Relaxed structures: SrMg2CO

Films of SrMg2CO with (11-20) faces were cut to different thicknesses. Each has the bulk's composition, and bare surfaces. Indices refer to the conventional cell of the ordered crystal (P3m1). The in-plane lattice was held at the bulk's, and all atoms relaxed.

The (11-20) surface of SrMg2CO (P3m1), 3.7 Å film, relaxed in PBEsol (VASP):
10
Lattice="6.4048 0 0 0 6.4696 0 0 0 14.8676" pbc="T T F"
Sr 6.277 0.922 6.489
Mg 3.969 3.294 6.589
Mg 2.441 5.328 6.572
C 4.666 5.299 6.689
O 1.861 3.487 7.06
O 1.861 0.252 7.808
C 4.666 2.064 8.178
Mg 3.969 0.059 8.278
Mg 2.441 2.093 8.296
Sr 6.277 4.157 8.379

The (11-20) surface of SrMg2CO (P3m1), 5.6 Å film, relaxed in PBEsol (VASP):
15
Lattice="6.4048 0 0 0 6.4696 0 0 0 16.7353" pbc="T T F"
Sr 6.085 0.998 6.243
C 4.614 5.391 6.533
Mg 2.427 5.345 6.594
Mg 3.978 3.352 6.762
O 1.963 3.38 6.898
Mg 2.279 2.04 8.368
C 4.782 2.063 8.368
Sr 0.047 4.269 8.368
O 1.854 6.468 8.368
Mg 4.142 6.453 8.368
O 1.963 3.38 9.837
Mg 3.978 3.352 9.973
Mg 2.427 5.345 10.141
C 4.614 5.391 10.203
Sr 6.085 0.998 10.492

The (11-20) surface of SrMg2CO (P3m1), 7.5 Å film, relaxed in PBEsol (VASP):
20
Lattice="6.4048 0 0 0 6.4696 0 0 0 18.6029" pbc="T T F"
Sr 5.912 0.965 6.143
C 4.6 5.389 6.629
Mg 3.92 3.376 6.691
Mg 2.447 5.453 6.746
O 1.958 3.476 7.037
C 4.723 2.069 8.216
Sr 6.387 4.241 8.223
Mg 2.369 2.041 8.392
O 1.914 6.446 8.465
Mg 4.197 6.441 8.529
O 1.914 3.211 10.138
Mg 4.197 3.206 10.074
Mg 2.369 5.276 10.211
Sr 6.387 1.006 10.38
C 4.723 5.304 10.387
O 1.958 0.242 11.566
Mg 3.92 0.141 11.912
Mg 2.447 2.218 11.857
C 4.6 2.154 11.974
Sr 5.912 4.199 12.46
